Relaxed structures: BaO

In BaO, a fraction x of the Ba atoms was replaced by Sr. Every composition used one cell of 8 atoms with 4 of these sites, and the atoms and the lattice relaxed.

BaO (P42/mnm), relaxed in AM05 (SIESTA):
{"group": "P4_2/mnm", "cell": {"a": 6.981, "c": 4.417}, "sites": [["Ba", "4f", 0.1894, 0.1894, 0], ["O", "4g", 0.1779, 0.8221, 0]]}

Ba3SrO4 (Amm2), relaxed in optPBE-vdW (VASP):
{"group": "Amm2", "cell": {"a": 4.377, "b": 9.912, "c": 9.71}, "sites": [["Ba", "2a", 0, 0, 0.8122], ["Ba", "4e", 0.5, 0.1913, 0.4967], ["O", "2b", 0.5, 0, 0.3097], ["O", "2b", 0.5, 0, 0.6765], ["O", "4d", 0, 0.1745, 0.0104], ["Sr", "2a", 0, 0, 0.1875]]}

Ba3SrO4 (Amm2), relaxed in AM05 (SIESTA):
{"group": "Amm2", "cell": {"a": 4.303, "b": 9.883, "c": 9.709}, "sites": [["Ba", "2a", 0, 0, 0.8144], ["Ba", "4e", 0.5, 0.1893, 0.4968], ["O", "2b", 0.5, 0, 0.3106], ["O", "2b", 0.5, 0, 0.6759], ["O", "4d", 0, 0.1736, 0.01], ["Sr", "2a", 0, 0, 0.1855]]}

BaSrO2 (Cmmm), unstable to distortion according to a learned potential, relaxed in HSE06 (VASP) (doubtful: two programs disagree under PBEsol):
{"group": "Cmmm", "cell": {"a": 9.59, "b": 9.972, "c": 4.166}, "sites": [["Ba", "4i", 0, 0.188, 0], ["O", "4g", 0.1872, 0, 0], ["O", "4j", 0, 0.3307, 0.5], ["Sr", "4h", 0.1811, 0.5, 0.5]]}

BaSrO2 (Cmmm), unstable to distortion according to a learned potential, relaxed in PBEsol (VASP) (doubtful: two programs disagree under PBEsol):
{"group": "Cmmm", "cell": {"a": 9.476, "b": 9.868, "c": 4.165}, "sites": [["Ba", "4i", 0, 0.189, 0], ["O", "4g", 0.1867, 0, 0], ["O", "4j", 0, 0.3309, 0.5], ["Sr", "4h", 0.1825, 0.5, 0.5]]}

BaSrO2 (Cmmm), unstable to distortion according to a learned potential, relaxed in r2SCAN (VASP) (doubtful: two programs disagree under PBEsol):
{"group": "Cmmm", "cell": {"a": 9.538, "b": 9.944, "c": 4.213}, "sites": [["Ba", "4i", 0, 0.1895, 0], ["O", "4g", 0.1881, 0, 0], ["O", "4j", 0, 0.3307, 0.5], ["Sr", "4h", 0.1825, 0.5, 0.5]]}

BaSrO2 (Cmmm), unstable to distortion according to a learned potential, relaxed in optPBE-vdW (VASP):
{"group": "Cmmm", "cell": {"a": 9.552, "b": 9.972, "c": 4.259}, "sites": [["Ba", "4i", 0, 0.1903, 0], ["O", "4g", 0.1886, 0, 0], ["O", "4j", 0, 0.33, 0.5], ["Sr", "4h", 0.1832, 0.5, 0.5]]}

BaSrO2 (Cmmm), unstable to distortion according to a learned potential, relaxed in r2SCAN+D4 (VASP):
{"group": "Cmmm", "cell": {"a": 9.485, "b": 9.898, "c": 4.224}, "sites": [["Ba", "4i", 0, 0.1903, 0], ["O", "4g", 0.1885, 0, 0], ["O", "4j", 0, 0.3304, 0.5], ["Sr", "4h", 0.1833, 0.5, 0.5]]}

BaSrO2 (Cmmm), unstable to distortion according to a learned potential, relaxed in AM05 (SIESTA):
{"group": "Cmmm", "cell": {"a": 9.522, "b": 9.891, "c": 4.205}, "sites": [["Ba", "4i", 0, 0.1892, 0], ["O", "4g", 0.1882, 0, 0], ["O", "4j", 0, 0.3306, 0.5], ["Sr", "4h", 0.182, 0.5, 0.5]]}

BaSr3O4 (Amm2), relaxed in HSE06 (VASP) (doubtful: two programs disagree under PBEsol):
{"group": "Amm2", "cell": {"a": 4.113, "b": 9.514, "c": 9.719}, "sites": [["Ba", "2a", 0, 0, 0.8133], ["O", "2b", 0.5, 0, 0.3198], ["O", "2b", 0.5, 0, 0.6676], ["O", "4d", 0, 0.183, 0.0093], ["Sr", "2a", 0, 0, 0.1859], ["Sr", "4e", 0.5, 0.1829, 0.4974]]}

BaSr3O4 (Amm2), relaxed in PBEsol (VASP) (doubtful: two programs disagree under PBEsol):
{"group": "Amm2", "cell": {"a": 4.117, "b": 9.403, "c": 9.615}, "sites": [["Ba", "2a", 0, 0, 0.8122], ["O", "2b", 0.5, 0, 0.3198], ["O", "2b", 0.5, 0, 0.6675], ["O", "4d", 0, 0.1829, 0.0095], ["Sr", "2a", 0, 0, 0.1872], ["Sr", "4e", 0.5, 0.1844, 0.4972]]}

BaSr3O4 (Amm2), relaxed in r2SCAN (VASP) (doubtful: two programs disagree under PBEsol):
{"group": "Amm2", "cell": {"a": 4.164, "b": 9.457, "c": 9.677}, "sites": [["Ba", "2a", 0, 0, 0.8116], ["O", "2b", 0.5, 0, 0.3191], ["O", "2b", 0.5, 0, 0.6676], ["O", "4d", 0, 0.184, 0.0101], ["Sr", "2a", 0, 0, 0.1875], ["Sr", "4e", 0.5, 0.1845, 0.4971]]}

BaSr3O4 (Amm2), relaxed in optPBE-vdW (VASP):
{"group": "Amm2", "cell": {"a": 4.204, "b": 9.488, "c": 9.711}, "sites": [["Ba", "2a", 0, 0, 0.811], ["O", "2b", 0.5, 0, 0.3185], ["O", "2b", 0.5, 0, 0.6683], ["O", "4d", 0, 0.1845, 0.01], ["Sr", "2a", 0, 0, 0.1879], ["Sr", "4e", 0.5, 0.185, 0.4971]]}

BaSr3O4 (Amm2), relaxed in AM05 (SIESTA):
{"group": "Amm2", "cell": {"a": 4.146, "b": 9.443, "c": 9.646}, "sites": [["Ba", "2a", 0, 0, 0.8122], ["O", "2b", 0.5, 0, 0.3194], ["O", "2b", 0.5, 0, 0.6674], ["O", "4d", 0, 0.1838, 0.0098], ["Sr", "2a", 0, 0, 0.1871], ["Sr", "4e", 0.5, 0.184, 0.4972]]}

SrO (P42/mnm), relaxed in HSE06 (VASP) (doubtful: two programs disagree under PBEsol):
{"group": "P4_2/mnm", "cell": {"a": 6.684, "c": 4.068}, "sites": [["O", "4g", 0.1793, 0.8207, 0], ["Sr", "4f", 0.1843, 0.1843, 0]]}

SrO (P42/mnm), relaxed in r2SCAN (VASP) (doubtful: two programs disagree under PBEsol):
{"group": "P4_2/mnm", "cell": {"a": 6.639, "c": 4.125}, "sites": [["O", "4g", 0.1802, 0.8198, 0], ["Sr", "4f", 0.1863, 0.1863, 0]]}

SrO (P42/mnm), relaxed in optPBE-vdW (VASP):
{"group": "P4_2/mnm", "cell": {"a": 6.668, "c": 4.161}, "sites": [["O", "4g", 0.1808, 0.8192, 0], ["Sr", "4f", 0.1865, 0.1865, 0]]}

SrO (P42/mnm), relaxed in r2SCAN+D4 (VASP):
{"group": "P4_2/mnm", "cell": {"a": 6.592, "c": 4.144}, "sites": [["O", "4g", 0.1808, 0.8192, 0], ["Sr", "4f", 0.1874, 0.1874, 0]]}

SrO (P42/mnm), relaxed in AM05 (SIESTA):
{"group": "P4_2/mnm", "cell": {"a": 6.631, "c": 4.094}, "sites": [["O", "4g", 0.1797, 0.8203, 0], ["Sr", "4f", 0.1855, 0.1855, 0]]}
